Cubic NbPt2Al from first principles

NbPt2Al was built from NbRu2Al (Fm-3m) by replacing Ru by Pt.

VASP relaxed the cell in r2SCAN, with PBE PAW potentials (Al, Nb_sv, Pt), a 450 eV cutoff, Gaussian smearing of 0.1 eV. That geometry also served for the hybrid HSE06 (VASP) and RPA@r2SCAN (VASP). A copy was also relaxed with PBEsol (GPAW).

Computing times, on virtual CPUs of a shared Intel Xeon server
Method | k-points | One run
r2SCAN (VASP) | 11×11×11 | not given
r2SCAN (GPAW) | 11×11×11 | 1.8 min on 2 CPUs
PBEsol (GPAW) | 11×11×11 | 43 s on 2 CPUs
MS1 (VASP) | 11×11×11 | not given
r2SCAN (GPAW, second run) | 11×11×11 | 2.1 min on 2 CPUs
HSE06 (VASP) | 10×10×10 | not given
RPA@r2SCAN (VASP) | n/a | not given
One run is the wall time to compute the 4-atom cell from scratch, at fixed geometry with those k-points, plus any analysis of its bands, orbitals and charges, which differs between methods. HSE06 (VASP) takes its exact exchange from every second k-point along each axis. The RPA's time for a cell covers about twenty starts of its program, on the primitive cell and several k-meshes, which count as one run.

A machine-learned potential finds that this structure, once disturbed, distorts and gains at least 97 meV per atom. The RPA's numerical error is about 5 meV per atom in a crystal with a clear gap and 15 in one without, or at times three times that, so it doesn't resolve smaller differences. The Fermi velocity is from interpolated bands, which at times puts it 10 to 20% too low. HSE06 tends to make a metal's bands too wide and its moments too large, so a GGA is often nearer to measurement. The density of states is a broadened average over interpolated bands, and can be 20% or more from the value at the Fermi level itself.

The crystal is cubic (Fm-3m). Its primitive cell in POSCAR format:
NbPt2Al
1.0
0 3.1727 3.1727
3.1727 0 3.1727
3.1727 3.1727 0
Al Nb Pt
1 1 2
Direct
0.5 0.5 0.5
0 0 0
0.25 0.25 0.25
0.75 0.75 0.75

Property | Method and value
Formation energy (eV/atom) | r2SCAN gives −0.684, PBEsol gives −0.610, RPA@r2SCAN gives −0.643
Volume per atom (Å³) | r2SCAN gives 15.97, PBEsol gives 15.74
Density of states at E_F (states/eV per atom) | r2SCAN gives 0.70, HSE06 gives 0.47, PBEsol gives 0.78
Highest phonon at Γ (cm⁻¹) | PBEsol gives 241
Mean Fermi velocity (10⁵ m/s) | r2SCAN gives 4.8, HSE06 gives 6.1, PBEsol gives 4.5

It has no band gap in r2SCAN, and the states at the Fermi level are mainly Pt d and Nb d. It has none in HSE06 either.

At 0 K, PBEsol finds a vibration that is very soft or unstable.